Crystal record: CoNi5Zn6 (Cmmm)

The starting structure is a calculated one from the Alexandria database (agm006099249).

VASP relaxed the cell in r2SCAN, with PBE PAW potentials (Co, Ni, Zn), a 450 eV cutoff, Gaussian smearing of 0.1 eV. That geometry also served for SOGGA (VASP). A copy was also relaxed with PBEsol (VASP) and the machine-learned potential PET-OMat-S.

Computing times, on virtual CPUs of a shared Intel Xeon server
Method | k-points | One run
r2SCAN (VASP) | 8×8×5 | 5.5 min on 8 CPUs
PBEsol (VASP) | 8×8×5 | 1.9 min on 4 CPUs
SOGGA (VASP) | 8×8×5 | 3.3 min on 2 CPUs
PET-OMat-S | n/a | under 1 s on 1 CPU
One run is the wall time to compute the 12-atom cell from scratch, at fixed geometry with those k-points, plus any analysis of its bands, orbitals and charges, which differs between methods.

The properties listed below are for a state with no moment on Co or Ni. SOGGA is a GGA for solids, which keeps the gradient expansion to second order. The density of states is a broadened average over interpolated bands, and can be 20% or more from the value at the Fermi level itself.

Property | r2SCAN | PBEsol | PET-OMat-S | SOGGA
Formation energy (eV/atom) | −0.194 | −0.225 | −0.207 | n/a
Volume per atom (Å³) | 11.56 | 11.46 | 11.97 | n/a
Bulk modulus (GPa) | n/a | n/a | 149 | n/a
Density of states within 0.4 eV of E_F (states/eV per atom) | 0.42 | 0.48 | n/a | 0.48

It has no band gap in r2SCAN, and the states at the Fermi level are mainly Ni d and Co d. PBEsol in the program GPAW has no result, as it didn't converge within the allowed steps.

At 0 K, PET-OMat-S finds no imaginary vibration at the zone centre.

data_CoNi5Zn6
_symmetry_space_group_name_H-M 'Cmmm'
_symmetry_Int_Tables_number 65
_cell_length_a 3.988
_cell_length_b 11.967
_cell_length_c 5.812
_cell_angle_alpha 90
_cell_angle_beta 90
_cell_angle_gamma 90
loop_
_atom_site_label
_atom_site_fract_x
_atom_site_fract_y
_atom_site_fract_z
Co1 0 0 0
Ni1 0 0 0.5
Ni2 0 0.3332 0
Ni3 0 0.3325 0.5
Zn1 0 0.5 0.249
Zn2 0 0.1661 0.2491